Orthorhombic Pb2Al3 from first principles

This crystal was derived from Ga2Al3 (Immm; itself made from Al by substitution) by replacing Ga by Pb.

We optimised the atoms and lattice with plane-wave PBEsol in VASP, keeping the symmetry.

Computing times, on virtual CPUs of a shared server
Method | k-points | One run
PBEsol (VASP) | 12×12×12 | 4.1 min on 2 CPUs
One run is the wall time to compute the 5-atom cell from scratch, at fixed geometry with those k-points, plus any analysis of its bands, orbitals and charges, which differs between methods.

The cell's proportions changed by 41% as it relaxed. The density of states is a broadened average over interpolated bands, and can be 20% or more from the value at the Fermi level itself.

Formation energy (eV/atom): PBEsol gives 0.132
Volume per atom (Å³): PBEsol gives 22.53
Density of states at E_F (states/eV per atom): PBEsol gives 0.43

It has no band gap in PBEsol, and the states at the Fermi level are mainly Pb p and Al p. The machine-learned potential SevenNet-0 has no result, as it relaxes the crystal to another structure.

In PBEsol it is unstable against its elements.

The crystal is orthorhombic (Immm). Its primitive cell in JSON:
{"lattice_angstrom": [[-3.3012, 0.0, 0.0], [0.0, -3.7751, 0.0], [-1.6506, -1.8875, 9.0386]], "species": ["Al", "Al", "Al", "Pb", "Pb"], "fractional": [[0.0743, 0.0743, 0.8514], [0.5, 0.5, 0.0], [0.9257, 0.9257, 0.1486], [0.677, 0.677, 0.646], [0.323, 0.323, 0.354]]}